Crystal record: CsRb3PbCl6 (R-3c)

CsRb3PbCl6 was built from Cs4PbI6 (R-3c) by replacing I by Cl, then replacing 75% of the Cs by Rb in an ordered pattern.

How was it computed?
Structure relaxed by PBE in the program VASP. Also run on that structure: the hybrid HSE06@PBE (GPAW). Relaxed separately: the machine-learned potential PET-MAD-S 1.6+D3(BJ).

Computing times, on virtual CPUs of a shared server
Method | k-points | One run
PBE (VASP) | 3×3×3 | not given
HSE06@PBE (GPAW) | 1×1×1 | 53 s on 6 CPUs
PET-MAD-S 1.6+D3(BJ) | n/a | 1 s on 1 CPU
One run is the wall time to compute the 22-atom cell from scratch, at fixed geometry with those k-points, plus any analysis of its bands, orbitals and charges, which differs between methods.

Spin-orbit coupling is left out of the properties listed below, though the crystal holds Pb.

Where are the atoms?
data_CsRb3PbCl6
_symmetry_space_group_name_H-M 'R-3c'
_symmetry_Int_Tables_number 167
_cell_length_a 12.981
_cell_length_b 12.981
_cell_length_c 16.564
_cell_angle_alpha 90
_cell_angle_beta 90
_cell_angle_gamma 120
loop_
_atom_site_label
_atom_site_fract_x
_atom_site_fract_y
_atom_site_fract_z
Cl1 0.1993 0.0349 0.1001
Cs1 0 0 0.25
Rb1 0 0.374 0.25
Pb1 0 0 0

What does the calculation predict?
Property | Method and value
Band gap (eV) | PBE gives 4.20, HSE06@PBE gives 5.21
Formation energy (eV/atom) | PBE gives −1.776, PET-MAD-S 1.6+D3(BJ) gives −2.089
Volume per atom (Å³) | PBE gives 36.62, PET-MAD-S 1.6+D3(BJ) gives 33.90
Bulk modulus (GPa) | PET-MAD-S 1.6+D3(BJ) gives 17
Harmonic-mean electron mass (m_e) | PBE gives 1.342

In PBE the gap is nearly direct; the valence edge is mainly Cl p and Pb s; the conduction edge is mainly Pb p and Cl p.

What is known of its stability?
At 0 K, PET-MAD-S 1.6+D3(BJ) finds no imaginary vibration at the zone centre. Its PBE energy of mixing from Cs4PbCl6 and Rb4PbCl6 in the R-3c structure is +10 meV/atom.